Orthorhombic MnGe2SeTe2 from first principles

MnGe2SeTe2 was modelled from SnGe2SeTe2 (Immm; itself made from GeTe by substitution) by replacing Sn by Mn.

How was it computed?
The geometry is from r2SCAN (VASP, 500 eV cutoff) under symmetry constraints. Values from PBEsol (VASP) and the machine-learned potential PET-OMat-S follow a separate relaxation.

Computing times, on virtual CPUs of a shared Intel Xeon server
Method | k-points | One run
r2SCAN (VASP) | 9×9×9 | not given
PBEsol (VASP) | 9×9×9 | not given
TM (VASP) | 9×9×9 | not given
HSE06 (VASP) | 5×5×5 | not given
PET-OMat-S | n/a | under 1 s on 1 CPU
PBEsol+DMFT (w2dynamics) | 8×8×8 | 10 min on 8 CPUs
One run is the wall time to compute the 6-atom cell from scratch, at fixed geometry with those k-points, plus any analysis of its bands, orbitals and charges, which differs between methods. DMFT's k-points and times are for primitive cells, which can have fewer atoms, and one run covers its bands and all the iterations of its loop.

A machine-learned potential finds that this structure, once disturbed, distorts and gains at least 20 meV per atom. The formation energy's elemental references include antiferromagnetic fcc Mn. Bulk MnGe2SeTe2 was computed with parallel spins. At its relaxed geometry under PBEsol, one antiparallel start ends about 65 meV per magnetic atom lower, so the moment, gap and stability given are not the ground state's.

Where are the atoms?
Orthorhombic, Immm (No. 71), with a = 4.104 Å, b = 5.871 Å, c = 12.251 Å
Ge 4i (0, 0, 0.3443)
Se 2d (0, 1/2, 0)
Mn 2a (0, 0, 0)
Te 4j (1/2, 0, 0.1639)

Mn has 2 Se at 2.94 and 4 Te at 2.87 Å; Ge has 2 Se at 2.80 and 4 Te at 2.94 to 3.02 Å.

What does the calculation predict?
Property | Method and value
Formation energy (eV/atom) | r2SCAN gives −0.221, PBEsol gives −0.084, PET-OMat-S gives −0.110
Spin moment per atom (μB) | r2SCAN gives 0.83, PBEsol gives 0.83
Volume per atom (Å³) | r2SCAN gives 24.60, PBEsol gives 23.50, PET-OMat-S gives 24.99
Bulk modulus (GPa) | PET-OMat-S gives 50

It has no band gap in r2SCAN. Dynamical mean-field theory (PBEsol+DMFT in w2dynamics; U = 6 eV and J = 0.76 eV on Mn d; a static U of 3 eV on Se p and 2 eV on Te p) describes the paramagnet at 600 K. Such results depend on U and J, and a gap is typically 0.6 eV off. The paramagnet is an insulator, whose states are 11% Mn d just below the gap and 1% just above. It has a gap of about 0.6 eV and unscreened d moments of up to 4.8 μB.

What is known of its stability?
At 0 K, PET-OMat-S finds it unstable, with imaginary vibration at the zone centre (down to 94i cm⁻¹).